Relaxed structures: NbMoS4

In strained NbMoS4, one Mo atom in 4 was replaced by Cr or Re. All runs used one cell of 24 atoms, in which the atoms and the lattice normal to the strained plane relaxed.

NbMoS4 (P-6m2), under +3% of biaxial strain in the (0001) plane, relaxed in rVV10:
{"group": "P-6m2", "cell": {"a": 3.323, "c": 12.274}, "sites": [["Mo", "1a", 0, 0, 0], ["Nb", "1d", "1/3", "2/3", 0.5], ["S", "2g", 0, 0, 0.3703], ["S", "2h", "1/3", "2/3", 0.1255]]}

Re substituting for Mo in NbMoS4 (P-6m2), under +3% of biaxial strain in the (0001) plane, 1 in 4, relaxed in rVV10:
{"group": "P-6m2", "cell": {"a": 6.646, "c": 12.169}, "sites": [["Mo", "3j", 0.0017, 0.5009, 0], ["Nb", "1d", "1/3", "2/3", 0.5], ["Nb", "3k", 0.3295, 0.1647, 0.5], ["Re", "1a", 0, 0, 0], ["S", "2g", 0, 0, 0.3681], ["S", "2h", "1/3", "2/3", 0.1277], ["S", "6n", 0.3299, 0.1649, 0.1258], ["S", "6n", 0.5004, 0.0009, 0.3698]]}
